Computed properties of Ti8Co3Cu (C222)

This crystal was derived from Zr8Co3Cu (C222) by replacing Zr by Ti.

Method
VASP relaxed the cell in r2SCAN, with PBE PAW potentials (Ti_sv, Co, Cu), a 500 eV cutoff, Gaussian smearing of 0.1 eV. A copy was also relaxed with PBEsol (GPAW) and the machine-learned potential PET-OMat-S.

Computing times, on virtual CPUs of a shared Intel Xeon server
Method | k-points | One run
r2SCAN (VASP) | 7×7×3 | not given
r2SCAN (GPAW) | 7×7×3 | 6.9 min on 8 CPUs
PBEsol (GPAW) | 7×7×3 | 2.7 min on 8 CPUs
PET-OMat-S | n/a | under 1 s on 1 CPU
One run is the wall time to compute the 12-atom cell from scratch, at fixed geometry with those k-points, plus any analysis of its bands, orbitals and charges, which differs between methods.

The properties listed below are for a state with no moment on Co. The density of states is a broadened average over interpolated bands, and can be 20% or more from the value at the Fermi level itself.

Properties
Formation energy (eV/atom): r2SCAN gives −0.136, PBEsol gives −0.206, PET-OMat-S gives −0.199
Volume per atom (Å³): r2SCAN gives 14.86, PBEsol gives 14.44, PET-OMat-S gives 14.93
Bulk modulus (GPa): PET-OMat-S gives 128
Density of states within 0.4 eV of E_F (states/eV per atom): r2SCAN gives 1.32, PBEsol gives 1.45

It has no band gap in r2SCAN, and the states at the Fermi level are mainly Ti d.

Stability
At 0 K, PET-OMat-S finds no imaginary vibration in a supercell of 48 atoms.

Structure
The crystal is orthorhombic (C222). Its primitive cell in POSCAR format:
Ti8Co3Cu
1.0
0 -2.5197 -4.3537
0 -2.5197 4.3537
-8.1256 0 0
Co Cu Ti
3 1 8
Direct
0 0 0
0.5 0.5 0
0.5 0.5 0.5
0 0 0.5
0 0.5 0.5777
0.5 0 0.4223
0 0.5 0.9238
0.5 0 0.0762
0.8358 0.6552 0.241
0.1642 0.3448 0.241
0.6552 0.8358 0.759
0.3448 0.1642 0.759